Relaxed structures: CaCuAl

In CaCuAl, every Cu atom was replaced by Zn, Rh or Au. Each began in the structure of CaCuAl, and the atoms and the lattice relaxed within its symmetry.

CaCuAl (P-62m), relaxed in PBEsol (our DFT code):
{"group": "P-62m", "cell": {"a": 6.952, "c": 4.142}, "sites": [["Al", "3g", 0, 0.7676, 0.5], ["Ca", "3f", 0, 0.416, 0], ["Cu", "1a", 0, 0, 0], ["Cu", "2d", "1/3", "2/3", 0.5]]}

CaCuAl (P-62m), relaxed in LDA (VASP):
{"group": "P-62m", "cell": {"a": 6.876, "c": 4.08}, "sites": [["Al", "3g", 0, 0.7668, 0.5], ["Ca", "3f", 0, 0.4164, 0], ["Cu", "1a", 0, 0, 0], ["Cu", "2d", "1/3", "2/3", 0.5]]}

CaCuAl (P-62m), relaxed in OFR2 (VASP):
{"group": "P-62m", "cell": {"a": 6.974, "c": 4.144}, "sites": [["Al", "3g", 0, 0.7688, 0.5], ["Ca", "3f", 0, 0.4156, 0], ["Cu", "1a", 0, 0, 0], ["Cu", "2d", "1/3", "2/3", 0.5]]}

CaCuAl (P-62m), relaxed in r2SCAN+SOC (our DFT code):
{"group": "P-62m", "cell": {"a": 7.023, "c": 4.162}, "sites": [["Al", "3g", 0, 0.7703, 0.5], ["Ca", "3f", 0, 0.4157, 0], ["Cu", "1a", 0, 0, 0], ["Cu", "2d", "1/3", "2/3", 0.5]]}

CaCuAl (P-62m), relaxed in HISS (our DFT code):
{"group": "P-62m", "cell": {"a": 7.091, "c": 4.217}, "sites": [["Al", "3g", 0, 0.7723, 0.5], ["Ca", "3f", 0, 0.4146, 0], ["Cu", "1a", 0, 0, 0], ["Cu", "2d", "1/3", "2/3", 0.5]]}

CaCuAl (P-62m), relaxed in HSE06 (our DFT code):
{"group": "P-62m", "cell": {"a": 7.089, "c": 4.213}, "sites": [["Al", "3g", 0, 0.7714, 0.5], ["Ca", "3f", 0, 0.4148, 0], ["Cu", "1a", 0, 0, 0], ["Cu", "2d", "1/3", "2/3", 0.5]]}

CaZnAl (P-62m), relaxed in PBEsol (our DFT code):
{"group": "P-62m", "cell": {"a": 7.209, "c": 4.128}, "sites": [["Al", "3g", 0, 0.766, 0.5], ["Ca", "3f", 0, 0.4149, 0], ["Zn", "1a", 0, 0, 0], ["Zn", "2d", "1/3", "2/3", 0.5]]}

CaZnAl (P-62m), relaxed in LDA (VASP):
{"group": "P-62m", "cell": {"a": 7.116, "c": 4.071}, "sites": [["Al", "3g", 0, 0.7647, 0.5], ["Ca", "3f", 0, 0.4151, 0], ["Zn", "1a", 0, 0, 0], ["Zn", "2d", "1/3", "2/3", 0.5]]}

CaZnAl (P-62m), relaxed in r2SCAN+SOC (our DFT code):
{"group": "P-62m", "cell": {"a": 7.272, "c": 4.161}, "sites": [["Al", "3g", 0, 0.7688, 0.5], ["Ca", "3f", 0, 0.4153, 0], ["Zn", "1a", 0, 0, 0], ["Zn", "2d", "1/3", "2/3", 0.5]]}

CaZnAl (P-62m), relaxed in HISS (our DFT code):
{"group": "P-62m", "cell": {"a": 7.33, "c": 4.191}, "sites": [["Al", "3g", 0, 0.7693, 0.5], ["Ca", "3f", 0, 0.4153, 0], ["Zn", "1a", 0, 0, 0], ["Zn", "2d", "1/3", "2/3", 0.5]]}

CaZnAl (P-62m), relaxed in HSE06 (our DFT code):
{"group": "P-62m", "cell": {"a": 7.339, "c": 4.198}, "sites": [["Al", "3g", 0, 0.7688, 0.5], ["Ca", "3f", 0, 0.4152, 0], ["Zn", "1a", 0, 0, 0], ["Zn", "2d", "1/3", "2/3", 0.5]]}

CaRhAl (P-62m), relaxed in PBEsol (our DFT code):
{"group": "P-62m", "cell": {"a": 6.694, "c": 4.312}, "sites": [["Al", "3g", 0, 0.7603, 0.5], ["Ca", "3f", 0, 0.422, 0], ["Rh", "1a", 0, 0, 0], ["Rh", "2d", "1/3", "2/3", 0.5]]}

CaRhAl (P-62m), relaxed in LDA (VASP):
{"group": "P-62m", "cell": {"a": 6.638, "c": 4.26}, "sites": [["Al", "3g", 0, 0.7599, 0.5], ["Ca", "3f", 0, 0.422, 0], ["Rh", "1a", 0, 0, 0], ["Rh", "2d", "1/3", "2/3", 0.5]]}

CaRhAl (P-62m), relaxed in r2SCAN+SOC (our DFT code):
{"group": "P-62m", "cell": {"a": 6.72, "c": 4.364}, "sites": [["Al", "3g", 0, 0.7622, 0.5], ["Ca", "3f", 0, 0.4214, 0], ["Rh", "1a", 0, 0, 0], ["Rh", "2d", "1/3", "2/3", 0.5]]}

CaRhAl (P-62m), relaxed in HISS (our DFT code):
{"group": "P-62m", "cell": {"a": 6.634, "c": 4.463}, "sites": [["Al", "3g", 0, 0.7647, 0.5], ["Ca", "3f", 0, 0.4195, 0], ["Rh", "1a", 0, 0, 0], ["Rh", "2d", "1/3", "2/3", 0.5]]}

CaRhAl (P-62m), relaxed in HSE06 (our DFT code):
{"group": "P-62m", "cell": {"a": 6.696, "c": 4.403}, "sites": [["Al", "3g", 0, 0.7622, 0.5], ["Ca", "3f", 0, 0.4205, 0], ["Rh", "1a", 0, 0, 0], ["Rh", "2d", "1/3", "2/3", 0.5]]}

CaAuAl (P-62m), relaxed in LDA (VASP):
{"group": "P-62m", "cell": {"a": 7.05, "c": 4.215}, "sites": [["Al", "3g", 0, 0.7623, 0.5], ["Au", "1a", 0, 0, 0], ["Au", "2d", "1/3", "2/3", 0.5], ["Ca", "3f", 0, 0.4172, 0]]}

CaAuAl (P-62m), relaxed in OFR2 (VASP):
{"group": "P-62m", "cell": {"a": 7.145, "c": 4.245}, "sites": [["Al", "3g", 0, 0.7646, 0.5], ["Au", "1a", 0, 0, 0], ["Au", "2d", "1/3", "2/3", 0.5], ["Ca", "3f", 0, 0.4162, 0]]}

CaAuAl (P-62m), relaxed in r2SCAN+SOC (our DFT code):
{"group": "P-62m", "cell": {"a": 7.177, "c": 4.257}, "sites": [["Al", "3g", 0, 0.7653, 0.5], ["Au", "1a", 0, 0, 0], ["Au", "2d", "1/3", "2/3", 0.5], ["Ca", "3f", 0, 0.417, 0]]}

CaAuAl (P-62m), relaxed in HISS (our DFT code):
{"group": "P-62m", "cell": {"a": 7.235, "c": 4.287}, "sites": [["Al", "3g", 0, 0.767, 0.5], ["Au", "1a", 0, 0, 0], ["Au", "2d", "1/3", "2/3", 0.5], ["Ca", "3f", 0, 0.4164, 0]]}

CaAuAl (P-62m), relaxed in HSE06 (our DFT code):
{"group": "P-62m", "cell": {"a": 7.233, "c": 4.29}, "sites": [["Al", "3g", 0, 0.766, 0.5], ["Au", "1a", 0, 0, 0], ["Au", "2d", "1/3", "2/3", 0.5], ["Ca", "3f", 0, 0.4162, 0]]}

CaAuAl (P-62m), held on the lattice of CaCuAl, relaxed in r2SCAN (our DFT code):
{"group": "P-62m", "cell": {"a": 7.023, "c": 4.163}, "sites": [["Al", "3g", 0, 0.7648, 0.5], ["Au", "1a", 0, 0, 0], ["Au", "2d", "1/3", "2/3", 0.5], ["Ca", "3f", 0, 0.4184, 0]]}

CaAuAl (P-62m), held on the lattice of CaCuAl, relaxed in PBEsol (our DFT code):
{"group": "P-62m", "cell": {"a": 6.952, "c": 4.142}, "sites": [["Al", "3g", 0, 0.7625, 0.5], ["Au", "1a", 0, 0, 0], ["Au", "2d", "1/3", "2/3", 0.5], ["Ca", "3f", 0, 0.4189, 0]]}

CaAuAl (P-62m), held on the lattice of CaCuAl, relaxed in LDA (VASP):
{"group": "P-62m", "cell": {"a": 6.882, "c": 4.074}, "sites": [["Al", "3g", 0, 0.7617, 0.5], ["Au", "1a", 0, 0, 0], ["Au", "2d", "1/3", "2/3", 0.5], ["Ca", "3f", 0, 0.4191, 0]]}

CaAuAl (P-62m), held on the lattice of CaCuAl, relaxed in r2SCAN+SOC (our DFT code):
{"group": "P-62m", "cell": {"a": 7.023, "c": 4.162}, "sites": [["Al", "3g", 0, 0.7641, 0.5], ["Au", "1a", 0, 0, 0], ["Au", "2d", "1/3", "2/3", 0.5], ["Ca", "3f", 0, 0.4186, 0]]}

CaAuAl (P-62m), held on the lattice of CaCuAl, relaxed in HISS (our DFT code):
{"group": "P-62m", "cell": {"a": 7.091, "c": 4.217}, "sites": [["Al", "3g", 0, 0.7656, 0.5], ["Au", "1a", 0, 0, 0], ["Au", "2d", "1/3", "2/3", 0.5], ["Ca", "3f", 0, 0.4179, 0]]}

CaAuAl (P-62m), held on the lattice of CaCuAl, relaxed in HSE06 (our DFT code):
{"group": "P-62m", "cell": {"a": 7.089, "c": 4.213}, "sites": [["Al", "3g", 0, 0.7648, 0.5], ["Au", "1a", 0, 0, 0], ["Au", "2d", "1/3", "2/3", 0.5], ["Ca", "3f", 0, 0.4177, 0]]}
